Relaxed structures: HfTiGe

One point defect at a time was put into HfTiGe: Ge-on-Hf antisite; B interstitial. The perfect cell has 30 atoms. Its lattice was held, and the atoms relaxed.

HfTiGe (I4/mmm), relaxed in PBEsol:
{"group": "I4/mmm", "cell": {"a": 3.745, "c": 14.714}, "sites": [["Ge", "4e", 0, 0, 0.3683], ["Hf", "4e", 0, 0, 0.1796], ["Ti", "4c", 0, 0.5, 0]]}

A neutral Ge-on-Hf antisite in HfTiGe (I4/mmm), 30-atom cell, relaxed in r2SCAN:
{"group": "I4", "cell": {"a": 8.456, "c": 14.789}, "sites": [["Ge", "2a", 0, 0, 0.0274], ["Ge", "2a", 0, 0, 0.5699], ["Ge", "2a", 0, 0, 0.8242], ["Ge", "8c", 0.0989, 0.7008, 0.3318], ["Ge", "8c", 0.1012, 0.6912, 0.0687], ["Hf", "2a", 0, 0, 0.3797], ["Hf", "8c", 0.0999, 0.7013, 0.8794], ["Hf", "8c", 0.1008, 0.7027, 0.5205], ["Ti", "4b", 0, 0.5, 0.2015], ["Ti", "8c", 0.0997, 0.1989, 0.198], ["Ti", "8c", 0.1062, 0.2016, 0.7005]]}

A neutral Ge-on-Hf antisite in HfTiGe (I4/mmm), 30-atom cell, relaxed in PBEsol:
{"group": "I4", "cell": {"a": 8.375, "c": 14.714}, "sites": [["Ge", "2a", 0, 0, 0.023], ["Ge", "2a", 0, 0, 0.57], ["Ge", "2a", 0, 0, 0.8249], ["Ge", "8c", 0.0988, 0.701, 0.3317], ["Ge", "8c", 0.1011, 0.6916, 0.069], ["Hf", "2a", 0, 0, 0.3804], ["Hf", "8c", 0.0998, 0.7012, 0.88], ["Hf", "8c", 0.1014, 0.7022, 0.52], ["Ti", "4b", 0, 0.5, 0.2016], ["Ti", "8c", 0.0998, 0.1991, 0.1984], ["Ti", "8c", 0.106, 0.2011, 0.7006]]}

A neutral B interstitial in HfTiGe (I4/mmm), 30-atom cell, relaxed in r2SCAN:
{"group": "I4/m", "cell": {"a": 8.456, "c": 14.789}, "sites": [["B", "2a", 0, 0, 0], ["Ge", "4e", 0, 0, 0.3645], ["Ge", "16i", 0.0994, 0.6955, 0.1313], ["Hf", "4e", 0, 0, 0.1707], ["Hf", "16i", 0.1043, 0.7018, 0.3205], ["Ti", "4c", 0, 0.5, 0], ["Ti", "8h", 0.0801, 0.2054, 0.5], ["Ti", "8h", 0.1157, 0.2156, 0]]}

A neutral B interstitial in HfTiGe (I4/mmm), 30-atom cell, relaxed in PBEsol:
{"group": "I4/m", "cell": {"a": 8.375, "c": 14.714}, "sites": [["B", "2a", 0, 0, 0], ["Ge", "4e", 0, 0, 0.3639], ["Ge", "16i", 0.0995, 0.6958, 0.1309], ["Hf", "4e", 0, 0, 0.1704], ["Hf", "16i", 0.1039, 0.7014, 0.3198], ["Ti", "4c", 0, 0.5, 0], ["Ti", "8h", 0.0801, 0.2038, 0.5], ["Ti", "8h", 0.1161, 0.2175, 0]]}
